Relaxed structures: InGa2Sb3

Hydrostatic pressure was applied to InGa2Sb3. The atoms and the lattice relaxed at each pressure.

InGa2Sb3 (I-4m2), relaxed in SCAN+rVV10 (VASP):
{"group": "I-4m2", "cell": {"a": 4.415, "c": 18.71}, "sites": [["Ga", "4e", 0, 0, 0.3302], ["In", "2a", 0, 0, 0], ["Sb", "2d", 0, 0.5, 0.75], ["Sb", "4f", 0, 0.5, 0.0906]]}

InGa2Sb3 (I-4m2), relaxed in revTPSS (VASP):
{"group": "I-4m2", "cell": {"a": 4.431, "c": 18.829}, "sites": [["Ga", "4e", 0, 0, 0.3296], ["In", "2a", 0, 0, 0], ["Sb", "2d", 0, 0.5, 0.75], ["Sb", "4f", 0, 0.5, 0.0913]]}

InGa2Sb3 (I-4m2), at 1 GPa, relaxed in r2SCAN (VASP):
{"group": "I-4m2", "cell": {"a": 4.406, "c": 18.747}, "sites": [["Ga", "4e", 0, 0, 0.3297], ["In", "2a", 0, 0, 0], ["Sb", "2d", 0, 0.5, 0.75], ["Sb", "4f", 0, 0.5, 0.0911]]}

InGa2Sb3 (I-4m2), at 1 GPa, relaxed in PBEsol (VASP):
{"group": "I-4m2", "cell": {"a": 4.391, "c": 18.633}, "sites": [["Ga", "4e", 0, 0, 0.3297], ["In", "2a", 0, 0, 0], ["Sb", "2d", 0, 0.5, 0.75], ["Sb", "4f", 0, 0.5, 0.0911]]}

InGa2Sb3 (I-4m2), at 1 GPa, relaxed in SCAN+rVV10 (VASP):
{"group": "I-4m2", "cell": {"a": 4.389, "c": 18.601}, "sites": [["Ga", "4e", 0, 0, 0.3303], ["In", "2a", 0, 0, 0], ["Sb", "2d", 0, 0.5, 0.75], ["Sb", "4f", 0, 0.5, 0.0906]]}

InGa2Sb3 (I-4m2), at 1 GPa, relaxed in revTPSS (VASP):
{"group": "I-4m2", "cell": {"a": 4.401, "c": 18.699}, "sites": [["Ga", "4e", 0, 0, 0.3297], ["In", "2a", 0, 0, 0], ["Sb", "2d", 0, 0.5, 0.75], ["Sb", "4f", 0, 0.5, 0.0914]]}

InGa2Sb3 (I-4m2), at 2 GPa, relaxed in r2SCAN (VASP):
{"group": "I-4m2", "cell": {"a": 4.38, "c": 18.636}, "sites": [["Ga", "4e", 0, 0, 0.3296], ["In", "2a", 0, 0, 0], ["Sb", "2d", 0, 0.5, 0.75], ["Sb", "4f", 0, 0.5, 0.0912]]}

InGa2Sb3 (I-4m2), at 2 GPa, relaxed in PBEsol (VASP):
{"group": "I-4m2", "cell": {"a": 4.364, "c": 18.523}, "sites": [["Ga", "4e", 0, 0, 0.3297], ["In", "2a", 0, 0, 0], ["Sb", "2d", 0, 0.5, 0.75], ["Sb", "4f", 0, 0.5, 0.0912]]}

InGa2Sb3 (I-4m2), at 2 GPa, relaxed in SCAN+rVV10 (VASP):
{"group": "I-4m2", "cell": {"a": 4.363, "c": 18.492}, "sites": [["Ga", "4e", 0, 0, 0.3303], ["In", "2a", 0, 0, 0], ["Sb", "2d", 0, 0.5, 0.75], ["Sb", "4f", 0, 0.5, 0.0907]]}

InGa2Sb3 (I-4m2), at 2 GPa, relaxed in revTPSS (VASP):
{"group": "I-4m2", "cell": {"a": 4.373, "c": 18.581}, "sites": [["Ga", "4e", 0, 0, 0.3296], ["In", "2a", 0, 0, 0], ["Sb", "2d", 0, 0.5, 0.75], ["Sb", "4f", 0, 0.5, 0.0915]]}

InGa2Sb3 (I-4m2), at 3 GPa, relaxed in r2SCAN (VASP):
{"group": "I-4m2", "cell": {"a": 4.356, "c": 18.533}, "sites": [["Ga", "4e", 0, 0, 0.3296], ["In", "2a", 0, 0, 0], ["Sb", "2d", 0, 0.5, 0.75], ["Sb", "4f", 0, 0.5, 0.0913]]}

InGa2Sb3 (I-4m2), at 3 GPa, relaxed in PBEsol (VASP):
{"group": "I-4m2", "cell": {"a": 4.34, "c": 18.412}, "sites": [["Ga", "4e", 0, 0, 0.3296], ["In", "2a", 0, 0, 0], ["Sb", "2d", 0, 0.5, 0.75], ["Sb", "4f", 0, 0.5, 0.0912]]}

InGa2Sb3 (I-4m2), at 3 GPa, relaxed in SCAN+rVV10 (VASP):
{"group": "I-4m2", "cell": {"a": 4.34, "c": 18.356}, "sites": [["Ga", "4e", 0, 0, 0.3302], ["In", "2a", 0, 0, 0], ["Sb", "2d", 0, 0.5, 0.75], ["Sb", "4f", 0, 0.5, 0.0908]]}

InGa2Sb3 (I-4m2), at 3 GPa, relaxed in revTPSS (VASP):
{"group": "I-4m2", "cell": {"a": 4.349, "c": 18.476}, "sites": [["Ga", "4e", 0, 0, 0.3296], ["In", "2a", 0, 0, 0], ["Sb", "2d", 0, 0.5, 0.75], ["Sb", "4f", 0, 0.5, 0.0915]]}
